Pb2HfTiSe6 (P-1)

Pb2HfTiSe6 was built from BaHfSe3 (P-1) by replacing Ba by Pb, then replacing 50% of the Hf by Ti in an ordered pattern.

Method
r2SCAN: meta-GGA DFT (our DFT code), gave the structure
HSE06: hybrid DFT (our DFT code), relaxed for itself
PBEsol: plane-wave DFT (our DFT code), relaxed for itself

Computing times, on virtual CPUs of a shared AMD EPYC server
Method | k-points | One run
r2SCAN (our DFT code) | 5×5×5 | 94 s on 2 CPUs
PBEsol (our DFT code) | 5×5×5 | 2.1 min on 1 CPU
r2SCAN+rVV10+SOC (our DFT code) | 5×5×5 | 82 s on 6 CPUs
HSE06 (our DFT code) | 5×5×5 | 86 s on 8 CPUs
r2SCAN50 (our DFT code) | 3×3×3 | 2.3 min on 2 CPUs
One run is the wall time to compute the 10-atom cell from scratch, at fixed geometry with those k-points, plus any analysis of its bands, orbitals and charges, which differs between methods. Semilocal runs correct the energies, forces and stresses of r2SCAN50 (our DFT code) for a coarse k-mesh, and a single run's time leaves them out.

Spin-orbit coupling is left out of the properties listed below, though the crystal holds Pb.

Structure
data_Pb2HfTiSe6
_symmetry_space_group_name_H-M 'P-1'
_symmetry_Int_Tables_number 2
_cell_length_a 6.351
_cell_length_b 6.926
_cell_length_c 7.139
_cell_angle_alpha 115.77
_cell_angle_beta 101.86
_cell_angle_gamma 91.02
loop_
_atom_site_label
_atom_site_fract_x
_atom_site_fract_y
_atom_site_fract_z
Se1 0.1885 0.0767 0.7508
Se2 0.7832 0.3325 0.0646
Se3 0.3202 0.2309 0.3219
Pb1 0.191 0.655 0.3385
Ti1 0 0 0
Hf1 0.5 0 0

Pb has 6 Se at 2.95 to 3.36 Å.

Stability
At 0 K, r2SCAN finds it unstable, with imaginary vibration at the zone centre (down to 60i cm⁻¹), though PBEsol finds no imaginary vibration at the zone centre.

Properties
Band gap (eV): r2SCAN gives 0.08, HSE06 gives 0.60, PBEsol gives 0.00
Formation energy (eV/atom): r2SCAN gives −1.005, HSE06 gives −0.964, PBEsol gives −0.830
Volume per atom (Å³): r2SCAN gives 27.47, HSE06 gives 28.16, PBEsol gives 25.44
Bulk modulus (GPa): PBEsol gives 32
Harmonic-mean electron mass (m_e): HSE06 gives 0.462
Harmonic-mean hole mass (m_e): HSE06 gives 0.54

mBEEF in the program VASP has no result, as its relaxation didn't settle in 14 steps.